Relaxed structures: NaRhSSe

In NaRhSSe, every Na atom was replaced by Li or K. Each began in the structure of NaRhSSe, and the atoms and the lattice relaxed within its symmetry.

NaRhSSe (R3m), relaxed in r2SCAN (VASP):
{"group": "R3m", "cell": {"a": 3.675, "c": 19.824}, "sites": [["Na", "3a", 0, 0, 0.9998], ["Rh", "3a", 0, 0, 0.1572], ["S", "3a", 0, 0, 0.7639], ["Se", "3a", 0, 0, 0.5561]]}

NaRhSSe (R3m), relaxed in PBEsol (Quantum ESPRESSO):
{"group": "R3m", "cell": {"a": 3.666, "c": 19.709}, "sites": [["Na", "3a", 0, 0, 0], ["Rh", "3a", 0, 0, 0.843], ["S", "3a", 0, 0, 0.2344], ["Se", "3a", 0, 0, 0.4455]]}

NaRhSSe (R3m), relaxed in N12 (VASP):
{"group": "R3m", "cell": {"a": 3.661, "c": 19.646}, "sites": [["Na", "3a", 0, 0, 0.9994], ["Rh", "3a", 0, 0, 0.8431], ["S", "3a", 0, 0, 0.2348], ["Se", "3a", 0, 0, 0.4456]]}

NaRhSSe (R3m), relaxed in WC (GPAW):
{"group": "R3m", "cell": {"a": 3.676, "c": 19.742}, "sites": [["Na", "3a", 0, 0, 0.9999], ["Rh", "3a", 0, 0, 0.1571], ["S", "3a", 0, 0, 0.7652], ["Se", "3a", 0, 0, 0.555]]}

NaRhSSe (R3m), relaxed in LDA (SIESTA):
{"group": "R3m", "cell": {"a": 3.627, "c": 19.503}, "sites": [["Na", "3a", 0, 0, 0.9998], ["Rh", "3a", 0, 0, 0.1559], ["S", "3a", 0, 0, 0.7645], ["Se", "3a", 0, 0, 0.5569]]}

LiRhSSe (R3m), unstable to distortion according to a learned potential, relaxed in PBEsol (Quantum ESPRESSO):
{"group": "R3m", "cell": {"a": 3.604, "c": 18.658}, "sites": [["Li", "3a", 0, 0, 0.991], ["Rh", "3a", 0, 0, 0.8461], ["S", "3a", 0, 0, 0.2433], ["Se", "3a", 0, 0, 0.4424]]}

LiRhSSe (R3m), unstable to distortion according to a learned potential, relaxed in N12 (VASP):
{"group": "R3m", "cell": {"a": 3.589, "c": 18.748}, "sites": [["Li", "3a", 0, 0, 0.9886], ["Rh", "3a", 0, 0, 0.8464], ["S", "3a", 0, 0, 0.2445], ["Se", "3a", 0, 0, 0.4434]]}

LiRhSSe (R3m), unstable to distortion according to a learned potential, relaxed in WC (GPAW):
{"group": "R3m", "cell": {"a": 3.616, "c": 18.686}, "sites": [["Li", "3a", 0, 0, 0.0074], ["Rh", "3a", 0, 0, 0.1544], ["S", "3a", 0, 0, 0.7569], ["Se", "3a", 0, 0, 0.5585]]}

LiRhSSe (R3m), unstable to distortion according to a learned potential, relaxed in LDA (SIESTA):
{"group": "R3m", "cell": {"a": 3.572, "c": 18.486}, "sites": [["Li", "3a", 0, 0, 0.0071], ["Rh", "3a", 0, 0, 0.1529], ["S", "3a", 0, 0, 0.7566], ["Se", "3a", 0, 0, 0.5605]]}

KRhSSe (R3m), relaxed in PBEsol (Quantum ESPRESSO):
{"group": "R3m", "cell": {"a": 3.735, "c": 20.893}, "sites": [["K", "3a", 0, 0, 0.9974], ["Rh", "3a", 0, 0, 0.1584], ["S", "3a", 0, 0, 0.7719], ["Se", "3a", 0, 0, 0.5494]]}

KRhSSe (R3m), relaxed in N12 (VASP):
{"group": "R3m", "cell": {"a": 3.737, "c": 20.98}, "sites": [["K", "3a", 0, 0, 0.9982], ["Rh", "3a", 0, 0, 0.1582], ["S", "3a", 0, 0, 0.772], ["Se", "3a", 0, 0, 0.5487]]}

KRhSSe (R3m), relaxed in WC (GPAW):
{"group": "R3m", "cell": {"a": 3.746, "c": 20.937}, "sites": [["K", "3a", 0, 0, 0.0025], ["Rh", "3a", 0, 0, 0.8416], ["S", "3a", 0, 0, 0.2285], ["Se", "3a", 0, 0, 0.4503]]}

KRhSSe (R3m), relaxed in LDA (SIESTA):
{"group": "R3m", "cell": {"a": 3.7, "c": 20.657}, "sites": [["K", "3a", 0, 0, 0.0024], ["Rh", "3a", 0, 0, 0.8426], ["S", "3a", 0, 0, 0.2292], ["Se", "3a", 0, 0, 0.4486]]}
